Relaxed structures: CoC4N2H8O4

One point defect at a time was put into CoC4N2H8O4: C vacancy (3-fold site); H interstitial. The perfect cell has 38 atoms. Its lattice was held, and the atoms relaxed.

CoC4N2H8O4 (C2/m), spin-polarized, relaxed in r2SCAN+D3(BJ):
{"group": "C2/m", "cell": {"a": 7.559, "b": 8.227, "c": 5.485, "beta": 108.49}, "sites": [["C", "4h", 0, 0.0944, 0.5], ["C", "4i", 0.1056, 0.5, 0.0574], ["Co", "2a", 0, 0, 0], ["H", "8j", 0.1492, 0.3924, 0.177], ["H", "8j", 0.1566, 0.4003, 0.7474], ["N", "4i", 0.2008, 0.5, 0.8608], ["O", "8j", 0.0031, 0.164, 0.2978]]}

A neutral C vacancy (3-fold site) in CoC4N2H8O4 (C2/m), 38-atom cell, spin-polarized, relaxed in r2SCAN+D3(BJ):
{"group": "C2", "cell": {"a": 11.175, "b": 8.227, "c": 7.559, "beta": 111.41}, "sites": [["C", "2a", 0, 0.1887, 0], ["C", "2b", 0, 0.6502, 0.5], ["C", "2b", 0, 0.8383, 0.5], ["C", "4c", 0.2097, 0.7481, 0.323], ["C", "4c", 0.2301, 0.2502, 0.8268], ["Co", "4c", 0.2493, 0.7397, 0.7522], ["H", "4c", 0.1096, 0.6802, 0.9473], ["H", "4c", 0.1303, 0.8779, 0.9693], ["H", "4c", 0.1336, 0.1504, 0.4702], ["H", "4c", 0.1338, 0.3484, 0.4729], ["H", "4c", 0.1491, 0.8553, 0.3062], ["H", "4c", 0.1503, 0.6396, 0.3081], ["H", "4c", 0.1636, 0.3514, 0.7983], ["H", "4c", 0.1756, 0.1392, 0.8194], ["N", "4c", 0.1772, 0.7696, 0.9774], ["N", "4c", 0.1911, 0.2496, 0.4831], ["O", "4c", 0.0079, 0.3436, 0.9055], ["O", "4c", 0.0992, 0.5805, 0.6102], ["O", "4c", 0.1017, 0.9075, 0.6029], ["O", "4c", 0.1059, 0.1076, 0.0845]]}

A neutral C vacancy (3-fold site) in CoC4N2H8O4 (C2/m), 38-atom cell, spin-polarized, relaxed in rVV10:
{"group": "C2", "cell": {"a": 11.326, "b": 8.197, "c": 7.616, "beta": 111.19}, "sites": [["C", "2a", 0, 0.1914, 0], ["C", "2b", 0, 0.6492, 0.5], ["C", "2b", 0, 0.8391, 0.5], ["C", "4c", 0.2097, 0.7492, 0.3205], ["C", "4c", 0.2317, 0.248, 0.831], ["Co", "4c", 0.25, 0.7392, 0.7492], ["H", "4c", 0.1079, 0.6792, 0.9439], ["H", "4c", 0.13, 0.8794, 0.9669], ["H", "4c", 0.1334, 0.3485, 0.4764], ["H", "4c", 0.1345, 0.1475, 0.4763], ["H", "4c", 0.1492, 0.6412, 0.3065], ["H", "4c", 0.1516, 0.8592, 0.3055], ["H", "4c", 0.1636, 0.348, 0.8045], ["H", "4c", 0.1801, 0.1339, 0.8245], ["N", "4c", 0.1757, 0.7691, 0.9741], ["N", "4c", 0.1907, 0.2487, 0.4865], ["O", "4c", 0.005, 0.3497, 0.9021], ["O", "4c", 0.0993, 0.5779, 0.6078], ["O", "4c", 0.1019, 0.91, 0.5997], ["O", "4c", 0.1056, 0.1088, 0.0812]]}

A neutral H interstitial in CoC4N2H8O4 (C2/m), 38-atom cell, spin-polarized, relaxed in r2SCAN+D3(BJ):
39
Lattice="2.0442 -4.1133 5.2001 2.0442 4.1133 5.2001 -7.559 0 0.0064" pbc="T T T"
C -3.059 -0.001 0.181
H -6.16 -0.347 1.309
N -5.148 -0.157 1.326
H -4.725 -0.987 1.785
H -4.963 0.735 1.811
C -0.815 -0.655 2.474
C -0.869 0.883 2.496
O -1.252 -1.271 3.473
O -4.961 -2.796 3.623
O -1.253 1.433 3.557
O -5.05 2.781 3.645
H -3.834 -0.863 3.93
H -3.844 0.79 3.853
H 1.284 -0.912 4.228
H 1.255 0.868 4.187
N -3.725 -0.009 4.476
H -2.802 3.157 4.608
H -2.896 -3.289 4.68
C 1.375 -0.006 4.828
Co -1.723 0.048 5.153
C -2.507 4.044 5.161
C -4.806 0.033 5.473
N 0.287 -0.009 5.818
H -0.713 3.214 5.923
H -0.808 -3.241 6.001
H -4.689 -0.822 6.136
H -4.702 0.946 6.055
H 0.412 -0.827 6.414
H 0.391 0.809 6.415
O 1.532 -2.643 6.637
O 1.734 2.927 6.636
O -2.228 -1.425 6.734
O -2.147 1.323 6.707
C -2.606 -0.786 7.77
C -2.558 0.706 7.758
H 1.678 -0.724 8.793
H 1.594 0.938 8.861
N 1.849 0.095 9.376
Co 3.756 0.156 10.164

A neutral H interstitial in CoC4N2H8O4 (C2/m), 38-atom cell, spin-polarized, relaxed in rVV10:
39
Lattice="2.0556 -4.0985 5.2769 2.0556 4.0985 5.2769 -7.616 0 0.0125" pbc="T T T"
C -3.096 0.008 0.257
H -6.281 -0.204 1.268
N -5.249 -0.078 1.341
H -4.878 -0.915 1.842
H -5.039 0.822 1.824
C -0.865 -0.741 2.488
C -0.875 0.801 2.505
O -1.237 -1.361 3.533
O -4.995 -2.717 3.642
O -1.236 1.387 3.572
O -5.057 2.786 3.684
H -3.863 -0.835 3.941
H -3.852 0.831 3.92
H 1.278 -0.885 4.271
H 1.265 0.905 4.272
N -3.739 0.005 4.523
H -2.888 -3.249 4.738
H -2.821 3.149 4.726
C 1.392 0.011 4.895
Co -1.704 -0.011 5.19
C -2.532 4.057 5.265
C -4.828 0.021 5.533
N 0.309 -0.001 5.91
H -0.823 -3.187 6.117
H -4.717 0.921 6.148
H -0.771 3.226 6.129
H -4.714 -0.862 6.173
H 0.455 -0.826 6.509
H 0.428 0.829 6.506
O 1.564 -2.718 6.706
O 1.601 2.811 6.68
O -2.238 -1.396 6.835
O -2.17 1.361 6.803
C -2.606 -0.766 7.879
C -2.569 0.773 7.858
H 1.632 0.854 9.048
H 1.667 -0.826 9.056
N 1.863 0.021 9.611
Co 3.825 0.096 10.301
